Relaxed structures: Ag2Te

Films of Ag2Te with (001) faces were cut to different thicknesses. Each has the bulk's composition, and bare surfaces. The in-plane lattice was held at the bulk's, and all atoms relaxed.

The (001) surface of Ag2Te (P21/c), 3.8 Å film, relaxed in PBEsol (VASP):
6
Lattice="7.8299 0 0 0 4.4068 0 0 0 15.4169" pbc="T T F"
Ag 3.658 3.303 6.904
Ag 6.338 3.304 6.906
Te 1.083 3.307 7.51
Te 4.997 1.1 7.907
Ag 2.422 1.103 8.513
Ag 7.572 1.103 8.51

The (001) surface of Ag2Te (P21/c), 11.4 Å film, relaxed in PBEsol (VASP):
18
Lattice="7.8299 0 0 0 4.4068 0 0 0 23.0125" pbc="T T F"
Ag 6.492 3.059 6.873
Ag 3.705 3.062 6.969
Te 1.168 3.904 7.4
Te 5.103 0.88 7.846
Ag 7.645 1.574 8.933
Ag 2.582 1.626 9.027
Ag 1.163 3.828 10.305
Ag 4.041 3.851 10.262
Te 6.472 2.846 11.211
Te 2.648 1.561 11.802
Ag 0.128 0.579 12.708
Ag 5.079 0.556 12.751
Ag 6.538 2.781 13.986
Ag 1.475 2.833 14.08
Te 4.017 3.527 15.166
Te 0.123 0.502 15.613
Ag 5.415 1.345 16.044
Ag 2.629 1.348 16.139

The (001) surface of Ag2Te (P21/c), 15.2 Å film, relaxed in PBEsol (VASP):
24
Lattice="7.8299 0 0 0 4.4068 0 0 0 26.8103" pbc="T T F"
Ag 6.486 2.988 6.893
Ag 3.692 2.996 6.982
Te 1.156 3.856 7.388
Te 5.098 0.814 7.855
Ag 2.575 1.54 9.022
Ag 7.635 1.5 8.956
Ag 1.178 3.731 10.284
Ag 4.054 3.771 10.26
Te 6.482 2.766 11.252
Te 2.649 1.501 11.797
Ag 0.174 0.43 12.701
Ag 5.154 0.547 12.664
Ag 6.552 2.633 14.109
Ag 1.572 2.751 14.146
Te 4.076 3.705 15.013
Te 0.244 0.563 15.558
Ag 5.547 1.528 16.527
Ag 2.671 1.568 16.55
Ag 4.15 3.743 17.789
Ag 6.92 3.704 17.854
Te 1.628 3.017 18.955
Te 5.569 1.653 19.423
Ag 3.033 0.792 19.829
Ag 0.239 0.784 19.917
